Relaxed structures: MgNiP

Films of MgNiP with (100) faces were cut to different thicknesses. Each has the bulk's composition, and bare surfaces. Indices refer to the conventional cell of the ordered crystal (P4/nmm). The in-plane lattice was held at the bulk's, and all atoms relaxed.

MgNiP (P4/nmm), relaxed in PBEsol:
{"group": "P4/nmm", "origin": 2, "cell": {"a": 3.765, "c": 5.876}, "sites": [["Mg", "2c", 0.25, 0.25, 0.6678], ["Ni", "2a", 0.25, 0.75, 0], ["P", "2c", 0.25, 0.25, 0.2237]]}

MgNiP (P4/nmm), relaxed in r2SCAN+rVV10:
{"group": "P4/nmm", "origin": 2, "cell": {"a": 3.768, "c": 5.863}, "sites": [["Mg", "2c", 0.25, 0.25, 0.6701], ["Ni", "2a", 0.25, 0.75, 0], ["P", "2c", 0.25, 0.25, 0.2265]]}

The (100) surface of MgNiP (P4/nmm), 5.6 Å film, relaxed in r2SCAN:
9
Lattice="3.7798 0 0 0 5.869 0 0 0 16.7631" pbc="T T F"
Mg 1.89 1.925 6.449
P 1.89 4.658 6.377
Ni 0 5.777 6.711
P 0 1.395 8.382
Mg 0 3.903 8.382
Ni 1.89 5.836 8.382
Ni 0 5.777 10.052
Mg 1.89 1.925 10.315
P 1.89 4.658 10.386

The (100) surface of MgNiP (P4/nmm), 5.6 Å film, relaxed in PBEsol:
9
Lattice="3.7651 0 0 0 5.8755 0 0 0 16.7631" pbc="T T F"
Mg 1.883 1.936 6.436
P 1.883 4.674 6.384
Ni 0 5.78 6.701
P 0 1.361 8.382
Mg 0 3.891 8.382
Ni 1.883 5.861 8.382
Ni 0 5.78 10.063
Mg 1.883 1.936 10.327
P 1.883 4.674 10.379

The (100) surface of MgNiP (P4/nmm), 5.6 Å film, relaxed in r2SCAN+rVV10:
9
Lattice="3.7675 0 0 0 5.8633 0 0 0 16.7631" pbc="T T F"
Mg 1.884 1.921 6.438
P 1.884 4.651 6.378
Ni 0 5.772 6.715
P 0 1.394 8.382
Mg 0 3.899 8.382
Ni 1.884 5.839 8.382
Ni 0 5.772 10.048
Mg 1.884 1.921 10.325
P 1.884 4.651 10.385

The (100) surface of MgNiP (P4/nmm), 7.5 Å film, relaxed in r2SCAN:
12
Lattice="3.7798 0 0 0 5.869 0 0 0 18.6447" pbc="T T F"
Mg 1.89 1.91 6.431
P 1.89 4.629 6.402
Ni 0 5.769 6.715
P 0 1.37 8.335
Ni 1.89 0.015 8.413
Mg 0 3.911 8.375
Ni 0 5.853 10.232
Mg 1.89 1.958 10.269
P 1.89 4.499 10.309
Ni 1.89 0.1 11.93
P 0 1.24 12.243
Mg 0 3.959 12.214

The (100) surface of MgNiP (P4/nmm), 7.5 Å film, relaxed in PBEsol:
12
Lattice="3.7651 0 0 0 5.8755 0 0 0 18.6447" pbc="T T F"
Mg 1.883 1.924 6.438
P 1.883 4.651 6.408
Ni 0 5.78 6.713
P 0 1.352 8.349
Ni 1.883 0.006 8.415
Mg 0 3.901 8.374
Ni 0 5.87 10.229
Mg 1.883 1.974 10.27
P 1.883 4.523 10.295
Ni 1.883 0.095 11.931
P 0 1.225 12.237
Mg 0 3.951 12.207

The (100) surface of MgNiP (P4/nmm), 7.5 Å film, relaxed in r2SCAN+rVV10:
12
Lattice="3.7675 0 0 0 5.8633 0 0 0 18.6447" pbc="T T F"
Mg 1.884 1.906 6.426
P 1.884 4.623 6.406
Ni 0 5.764 6.721
P 0 1.371 8.339
Ni 1.884 0.015 8.418
Mg 0 3.906 8.377
Ni 0 5.848 10.227
Mg 1.884 1.957 10.267
P 1.884 4.493 10.306
Ni 1.884 0.099 11.924
P 0 1.24 12.239
Mg 0 3.957 12.219

The (100) surface of MgNiP (P4/nmm), 9.4 Å film, relaxed in r2SCAN:
15
Lattice="3.7798 0 0 0 5.869 0 0 0 20.5262" pbc="T T F"
P 1.89 4.662 6.407
Mg 1.89 1.914 6.451
Ni 0 5.779 6.692
P 0 1.361 8.347
Mg 0 3.916 8.37
Ni 1.89 5.862 8.426
Mg 1.89 1.945 10.263
P 1.89 4.529 10.263
Ni 0 5.866 10.263
Ni 1.89 5.862 12.1
P 0 1.361 12.179
Mg 0 3.916 12.156
Ni 0 5.779 13.834
Mg 1.89 1.914 14.076
P 1.89 4.662 14.119

The (100) surface of MgNiP (P4/nmm), 9.4 Å film, relaxed in PBEsol:
15
Lattice="3.7651 0 0 0 5.8755 0 0 0 20.5262" pbc="T T F"
P 1.883 4.68 6.414
Mg 1.883 1.93 6.46
Ni 0 5.788 6.691
P 0 1.339 8.362
Mg 0 3.904 8.37
Ni 1.883 5.868 8.427
Mg 1.883 1.96 10.263
P 1.883 4.545 10.263
Ni 0 5.871 10.263
Ni 1.883 5.868 12.099
P 0 1.339 12.164
Mg 0 3.904 12.156
Ni 0 5.788 13.835
Mg 1.883 1.93 14.066
P 1.883 4.68 14.112

The (100) surface of MgNiP (P4/nmm), 9.4 Å film, relaxed in r2SCAN+rVV10:
15
Lattice="3.7675 0 0 0 5.8633 0 0 0 20.5262" pbc="T T F"
Mg 1.884 1.91 6.445
P 1.884 4.654 6.413
Ni 0 5.775 6.701
P 0 1.363 8.352
Mg 0 3.911 8.374
Ni 1.884 5.859 8.432
Mg 1.884 1.944 10.263
P 1.884 4.522 10.263
Ni 0 5.86 10.263
Ni 1.884 5.859 12.094
P 0 1.363 12.174
Mg 0 3.911 12.152
Ni 0 5.775 13.825
Mg 1.884 1.91 14.081
P 1.884 4.654 14.114

The (100) surface of MgNiP (P4/nmm), 11.3 Å film, relaxed in r2SCAN:
18
Lattice="3.7798 0 0 0 5.869 0 0 0 22.4078" pbc="T T F"
Mg 1.89 1.897 6.406
P 1.89 4.626 6.396
Ni 0 5.754 6.677
P 0 1.344 8.334
Ni 1.89 0.019 8.378
Mg 0 3.91 8.379
Ni 0 0.002 10.258
Mg 1.89 1.936 10.255
P 1.89 4.543 10.269
P 0 1.326 12.138
Mg 0 3.933 12.153
Ni 1.89 5.867 12.15
Mg 1.89 1.959 14.029
Ni 0 5.85 14.029
P 1.89 4.525 14.074
Ni 1.89 0.115 15.731
P 0 1.243 16.012
Mg 0 3.972 16.001

The (100) surface of MgNiP (P4/nmm), 11.3 Å film, relaxed in PBEsol:
18
Lattice="3.7651 0 0 0 5.8755 0 0 0 22.4078" pbc="T T F"
Mg 1.883 1.916 6.423
P 1.883 4.65 6.41
Ni 0 5.769 6.684
Ni 1.883 0.014 8.394
P 0 1.331 8.353
Mg 0 3.903 8.382
Ni 0 0.005 10.264
Mg 1.883 1.955 10.259
P 1.883 4.562 10.269
P 0 1.314 12.139
Mg 0 3.92 12.149
Ni 1.883 5.87 12.144
Mg 1.883 1.972 14.026
Ni 0 5.861 14.013
P 1.883 4.545 14.055
Ni 1.883 0.106 15.723
P 0 1.225 15.998
Mg 0 3.959 15.985

The (100) surface of MgNiP (P4/nmm), 11.3 Å film, relaxed in r2SCAN+rVV10:
18
Lattice="3.7675 0 0 0 5.8633 0 0 0 22.4078" pbc="T T F"
Mg 1.884 1.893 6.406
P 1.884 4.619 6.405
Ni 0 5.75 6.69
P 0 1.346 8.342
Ni 1.884 0.018 8.39
Mg 0 3.905 8.385
Ni 0 0.001 10.259
Mg 1.884 1.936 10.257
P 1.884 4.535 10.273
P 0 1.328 12.135
Ni 1.884 5.862 12.149
Mg 0 3.928 12.15
Mg 1.884 1.958 14.023
Ni 0 5.845 14.018
P 1.884 4.517 14.066
Ni 1.884 0.113 15.718
P 0 1.244 16.003
Mg 0 3.97 16.001
